ZnCdCo4O8 (F-43m)

ZnCdCo4O8 was modelled from CdCo2O4 (Fd-3m) by replacing 50% of the Cd by Mg in an ordered pattern, then replacing Mg by Zn.

PBE: plane-wave DFT (VASP), gave the structure
CHGNet 0.3.0: machine-learned potential, relaxed for itself

Computing times, on virtual CPUs of a shared server
Method | k-points | One run
PBE (VASP) | 7×7×7 | 1.7 min on 4 CPUs
CHGNet 0.3.0 | n/a | 1.2 s on 1 CPU
One run is the wall time to compute the 14-atom cell from scratch, at fixed geometry with those k-points, plus any analysis of its bands, orbitals and charges, which differs between methods.

The properties listed below are for a state with no moment on Co. In PBE, the conduction edge lies off the points of symmetry and was only roughly located, which at times puts the electron mass 10% or more off.

Property | PBE | CHGNet 0.3.0
Band gap (eV) | 0.66 | n/a
Formation energy (eV/atom) | −1.130 | n/a
Volume per atom (Å³) | 10.25 | 10.44
Bulk modulus (GPa) | n/a | 121
Harmonic-mean electron mass (m_e) | 1.054 | n/a

In PBE the gap is direct; the valence edge is mainly Co d; the conduction edge is mainly Co d.

At 0 K, CHGNet 0.3.0 finds no imaginary vibration at the zone centre.

The crystal is cubic (F-43m). Its primitive cell in extended XYZ format, in Å:
14
Lattice="-4.1548 -2.9379 -2.9379 0 -5.8758 0 -4.1548 -2.9379 2.9379" pbc="T T T"
O -3.244 -4.588 0
O -5.372 -8.814 -1.217
O -5.066 -5.876 -1.288
O -3.244 -7.164 0
O -7.093 -10.031 0
O -5.066 -5.876 1.288
O -5.372 -8.814 1.217
O -7.093 -7.597 0
Co -5.197 -4.402 0
Co -3.113 -5.876 1.474
Co -5.197 -7.35 0
Co -3.113 -5.876 -1.474
Zn -2.077 -2.938 0
Cd 0 0 0

Zn has 4 O at 2.02 Å; Cd has 4 O at 2.11 Å; Co has 6 O at 1.91 to 1.96 Å.